HfSn2GeO8 (Imm2)

The starting structure is that of SnO2 (P4_2/mnm), with 1/4 of the Sn replaced by Ge and 1/4 of the Sn replaced by Hf in one ordered arrangement.

PBE: plane-wave DFT (VASP), gave the structure
SevenNet-l3i5: machine-learned potential, relaxed for itself

Computing times, on virtual CPUs of a shared server
Method | k-points | One run
PBE (VASP) | 6×6×6 | 2.2 min on 2 CPUs
r2SCAN (VASP) | 6×6×6 | 7.5 min on 1 CPU
SevenNet-l3i5 | n/a | 1 s on 1 CPU
One run is the wall time to compute the 12-atom cell from scratch, at fixed geometry with those k-points, plus any analysis of its bands, orbitals and charges, which differs between methods.

The crystal is orthorhombic (Imm2). Its primitive cell in fractional coordinates:
a, b, c = 5.714, 5.714, 5.714 Å; α, β, γ = 107.98°, 107.66°, 112.83°
O 0.9536 0.7663 0.1873
O 0.5791 0.7663 0.8127
O 0.9996 0.7035 0.7039
O 0.9996 0.2957 0.2961
O 0.4207 0.2313 0.1893
O 0.042 0.2313 0.8107
O 0.5012 0.1983 0.6971
O 0.5012 0.804 0.3029
Ge 0.0031 0.0031 0
Sn 0.251 0.751 0.5
Sn 0.4978 0.4978 0
Hf 0.7511 0.2511 0.5

Hf has 6 O at 2.06 to 2.10 Å; Sn has 6 O at 2.03 to 2.12 Å; Ge has 6 O at 1.93 to 1.99 Å.

Property | PBE | SevenNet-l3i5
Formation energy (eV/atom) | −2.065 | −2.063
Bulk modulus (GPa) | 186 | 188
Shear modulus (GPa) | 92 | 91

At 0 K, SevenNet-l3i5 finds no imaginary vibration at the zone centre.